Relaxed structures: Sc2AlSi2

One point defect at a time was put into Sc2AlSi2: Si vacancy; Si-on-Sc antisite; B interstitial. The perfect cell has 30 atoms. Its lattice was held, and the atoms relaxed.

Sc2AlSi2 (P4/mbm), relaxed in r2SCAN+rVV10:
{"group": "P4/mbm", "cell": {"a": 6.564, "c": 4.0}, "sites": [["Al", "2b", 0, 0, 0.5], ["Sc", "4g", 0.1759, 0.6759, 0], ["Si", "4h", 0.1263, 0.3737, 0.5]]}

A neutral Si vacancy in Sc2AlSi2 (P4/mbm), 30-atom cell, relaxed in r2SCAN:
{"group": "Amm2", "cell": {"a": 12.029, "b": 9.297, "c": 9.297}, "sites": [["Al", "4d", 0, 0.2472, 0.2495], ["Al", "8f", 0.3331, 0.2489, 0.25], ["Sc", "2b", 0.5, 0, 0.3252], ["Sc", "2b", 0.5, 0, 0.6766], ["Sc", "4c", 0.1628, 0, 0.6772], ["Sc", "4c", 0.1648, 0, 0.324], ["Sc", "4e", 0.5, 0.1756, 0.9996], ["Sc", "8f", 0.1653, 0.1753, 0.9986], ["Si", "2a", 0, 0, 0.116], ["Si", "4c", 0.3301, 0, 0.8739], ["Si", "4c", 0.3329, 0, 0.127], ["Si", "4d", 0, 0.1258, 0.5037], ["Si", "8f", 0.332, 0.126, 0.5012]]}

A neutral Si vacancy in Sc2AlSi2 (P4/mbm), 30-atom cell, relaxed in PBEsol:
{"group": "Amm2", "cell": {"a": 11.892, "b": 9.257, "c": 9.257}, "sites": [["Al", "4d", 0, 0.2483, 0.2501], ["Al", "8f", 0.3329, 0.2489, 0.2501], ["Sc", "2b", 0.5, 0, 0.3257], ["Sc", "2b", 0.5, 0, 0.6759], ["Sc", "4c", 0.1626, 0, 0.677], ["Sc", "4c", 0.1648, 0, 0.3243], ["Sc", "4e", 0.5, 0.1751, 0.9997], ["Sc", "8f", 0.1654, 0.1747, 0.9985], ["Si", "2a", 0, 0, 0.1157], ["Si", "4c", 0.3304, 0, 0.8733], ["Si", "4c", 0.3329, 0, 0.1273], ["Si", "4d", 0, 0.1263, 0.5031], ["Si", "8f", 0.3319, 0.1264, 0.5013]]}

A neutral Si vacancy in Sc2AlSi2 (P4/mbm), 30-atom cell, relaxed in r2SCAN+rVV10:
{"group": "Amm2", "cell": {"a": 12.0, "b": 9.284, "c": 9.284}, "sites": [["Al", "4d", 0, 0.2475, 0.2496], ["Al", "8f", 0.3331, 0.2489, 0.25], ["Sc", "2b", 0.5, 0, 0.3253], ["Sc", "2b", 0.5, 0, 0.6765], ["Sc", "4c", 0.1626, 0, 0.6774], ["Sc", "4c", 0.1648, 0, 0.324], ["Sc", "4e", 0.5, 0.1756, 0.9996], ["Sc", "8f", 0.1653, 0.1752, 0.9985], ["Si", "2a", 0, 0, 0.1158], ["Si", "4c", 0.3302, 0, 0.8738], ["Si", "4c", 0.3329, 0, 0.1271], ["Si", "4d", 0, 0.1259, 0.5036], ["Si", "8f", 0.332, 0.1261, 0.5013]]}

A neutral Si-on-Sc antisite in Sc2AlSi2 (P4/mbm), 30-atom cell, relaxed in r2SCAN:
{"group": "Amm2", "cell": {"a": 12.029, "b": 9.297, "c": 9.297}, "sites": [["Al", "4e", 0.5, 0.25, 0.7466], ["Al", "8f", 0.1682, 0.2482, 0.2499], ["Sc", "2a", 0, 0, 0.3299], ["Sc", "4c", 0.3352, 0, 0.3214], ["Sc", "4c", 0.3372, 0, 0.6736], ["Sc", "4d", 0, 0.1801, 0.0055], ["Sc", "8f", 0.3328, 0.1764, 0.9961], ["Si", "2a", 0, 0, 0.7113], ["Si", "2b", 0.5, 0, 0.1225], ["Si", "2b", 0.5, 0, 0.8717], ["Si", "4c", 0.1643, 0, 0.8703], ["Si", "4c", 0.1664, 0, 0.126], ["Si", "4e", 0.5, 0.1264, 0.4972], ["Si", "8f", 0.1673, 0.1245, 0.4998]]}

A neutral Si-on-Sc antisite in Sc2AlSi2 (P4/mbm), 30-atom cell, relaxed in PBEsol:
{"group": "Amm2", "cell": {"a": 11.892, "b": 9.257, "c": 9.257}, "sites": [["Al", "4e", 0.5, 0.25, 0.7485], ["Al", "8f", 0.167, 0.2477, 0.2515], ["Sc", "2a", 0, 0, 0.329], ["Sc", "4c", 0.3346, 0, 0.3237], ["Sc", "4c", 0.3367, 0, 0.6752], ["Sc", "4d", 0, 0.1793, 0.0056], ["Sc", "8f", 0.3322, 0.175, 0.9978], ["Si", "2a", 0, 0, 0.6769], ["Si", "2b", 0.5, 0, 0.1249], ["Si", "2b", 0.5, 0, 0.873], ["Si", "4c", 0.1606, 0, 0.868], ["Si", "4c", 0.1661, 0, 0.1262], ["Si", "4e", 0.5, 0.1271, 0.4989], ["Si", "8f", 0.1677, 0.1251, 0.5018]]}

A neutral Si-on-Sc antisite in Sc2AlSi2 (P4/mbm), 30-atom cell, relaxed in r2SCAN+rVV10:
{"group": "Amm2", "cell": {"a": 12.0, "b": 9.284, "c": 9.284}, "sites": [["Al", "4e", 0.5, 0.25, 0.7468], ["Al", "8f", 0.1681, 0.2481, 0.25], ["Sc", "2a", 0, 0, 0.3297], ["Sc", "4c", 0.3351, 0, 0.3217], ["Sc", "4c", 0.3371, 0, 0.6736], ["Sc", "4d", 0, 0.1799, 0.0054], ["Sc", "8f", 0.3327, 0.1763, 0.9963], ["Si", "2a", 0, 0, 0.7086], ["Si", "2b", 0.5, 0, 0.1228], ["Si", "2b", 0.5, 0, 0.8718], ["Si", "4c", 0.1641, 0, 0.8701], ["Si", "4c", 0.1664, 0, 0.1261], ["Si", "4e", 0.5, 0.1265, 0.4973], ["Si", "8f", 0.1673, 0.1246, 0.5]]}

A neutral B interstitial in Sc2AlSi2 (P4/mbm), 30-atom cell, relaxed in r2SCAN:
{"group": "P4/m", "cell": {"a": 6.574, "c": 12.029}, "sites": [["Al", "1b", 0, 0, 0.5], ["Al", "1d", 0.5, 0.5, 0.5], ["Al", "2g", 0, 0, 0.1732], ["Al", "2h", 0.5, 0.5, 0.1698], ["B", "1a", 0, 0, 0], ["Sc", "4j", 0.1724, 0.6848, 0], ["Sc", "8l", 0.1756, 0.6778, 0.3346], ["Si", "4k", 0.1258, 0.3745, 0.5], ["Si", "8l", 0.1294, 0.38, 0.1701]]}

A neutral B interstitial in Sc2AlSi2 (P4/mbm), 30-atom cell, relaxed in PBEsol:
{"group": "P4/m", "cell": {"a": 6.546, "c": 11.892}, "sites": [["Al", "1b", 0, 0, 0.5], ["Al", "1d", 0.5, 0.5, 0.5], ["Al", "2g", 0, 0, 0.1758], ["Al", "2h", 0.5, 0.5, 0.1692], ["B", "1a", 0, 0, 0], ["Sc", "4j", 0.1716, 0.6836, 0], ["Sc", "8l", 0.1753, 0.6768, 0.3345], ["Si", "4k", 0.1263, 0.3739, 0.5], ["Si", "8l", 0.1292, 0.3783, 0.1696]]}

A neutral B interstitial in Sc2AlSi2 (P4/mbm), 30-atom cell, relaxed in r2SCAN+rVV10:
{"group": "P4/m", "cell": {"a": 6.564, "c": 12.0}, "sites": [["Al", "1b", 0, 0, 0.5], ["Al", "1d", 0.5, 0.5, 0.5], ["Al", "2g", 0, 0, 0.1737], ["Al", "2h", 0.5, 0.5, 0.1696], ["B", "1a", 0, 0, 0], ["Sc", "4j", 0.1724, 0.6843, 0], ["Sc", "8l", 0.1756, 0.6777, 0.3346], ["Si", "4k", 0.1259, 0.3744, 0.5], ["Si", "8l", 0.1293, 0.3797, 0.17]]}
